Relaxed structures: SrAg2Si2

In SrAg2Si2, one Sr atom in 5 was replaced by Y, Ba or La. All runs used one cell of 25 atoms, in which the atoms and the lattice relaxed.

SrAg2Si2 (I4/mmm), relaxed in r2SCAN (VASP):
{"group": "I4/mmm", "cell": {"a": 4.388, "c": 10.489}, "sites": [["Ag", "4d", 0, 0.5, 0.25], ["Si", "4e", 0, 0, 0.3888], ["Sr", "2a", 0, 0, 0]]}

Y substituting for Sr in SrAg2Si2 (I4/mmm), 1 in 5, relaxed in r2SCAN (VASP):
{"group": "I4/m", "cell": {"a": 9.686, "c": 10.553}, "sites": [["Ag", "4d", 0, 0.5, 0.25], ["Ag", "16i", 0.1002, 0.1994, 0.249], ["Si", "4e", 0, 0, 0.3902], ["Si", "16i", 0.0986, 0.7051, 0.1098], ["Sr", "8h", 0.0978, 0.6993, 0.5], ["Y", "2a", 0, 0, 0]]}

Y substituting for Sr in SrAg2Si2 (I4/mmm), 1 in 5, relaxed in PBEsol (VASP):
{"group": "I4/m", "cell": {"a": 9.579, "c": 10.45}, "sites": [["Ag", "4d", 0, 0.5, 0.25], ["Ag", "16i", 0.1001, 0.1994, 0.2491], ["Si", "4e", 0, 0, 0.3887], ["Si", "16i", 0.0988, 0.7042, 0.1112], ["Sr", "8h", 0.0983, 0.6994, 0.5], ["Y", "2a", 0, 0, 0]]}

Ba substituting for Sr in SrAg2Si2 (I4/mmm), 1 in 5, relaxed in r2SCAN (VASP):
{"group": "I4/m", "cell": {"a": 9.886, "c": 10.49}, "sites": [["Ag", "4d", 0, 0.5, 0.25], ["Ag", "16i", 0.1002, 0.2015, 0.2519], ["Ba", "2a", 0, 0, 0], ["Si", "4e", 0, 0, 0.3883], ["Si", "16i", 0.1004, 0.6977, 0.1116], ["Sr", "8h", 0.1008, 0.7007, 0.5]]}

Ba substituting for Sr in SrAg2Si2 (I4/mmm), 1 in 5, relaxed in PBEsol (VASP):
{"group": "I4/m", "cell": {"a": 9.764, "c": 10.392}, "sites": [["Ag", "4d", 0, 0.5, 0.25], ["Ag", "16i", 0.1003, 0.2014, 0.2518], ["Ba", "2a", 0, 0, 0], ["Si", "4e", 0, 0, 0.3867], ["Si", "16i", 0.1001, 0.6986, 0.1132], ["Sr", "8h", 0.1006, 0.7005, 0.5]]}

La substituting for Sr in SrAg2Si2 (I4/mmm), 1 in 5, relaxed in r2SCAN (VASP):
{"group": "I4/m", "cell": {"a": 9.767, "c": 10.535}, "sites": [["Ag", "4d", 0, 0.5, 0.25], ["Ag", "16i", 0.1001, 0.201, 0.2504], ["La", "2a", 0, 0, 0], ["Si", "4e", 0, 0, 0.3894], ["Si", "16i", 0.0995, 0.7026, 0.1105], ["Sr", "8h", 0.0989, 0.7, 0.5]]}

La substituting for Sr in SrAg2Si2 (I4/mmm), 1 in 5, relaxed in PBEsol (VASP):
{"group": "I4/m", "cell": {"a": 9.65, "c": 10.438}, "sites": [["Ag", "4d", 0, 0.5, 0.25], ["Ag", "16i", 0.1001, 0.2008, 0.2505], ["La", "2a", 0, 0, 0], ["Si", "4e", 0, 0, 0.3879], ["Si", "16i", 0.0994, 0.7025, 0.1119], ["Sr", "8h", 0.0991, 0.6999, 0.5]]}
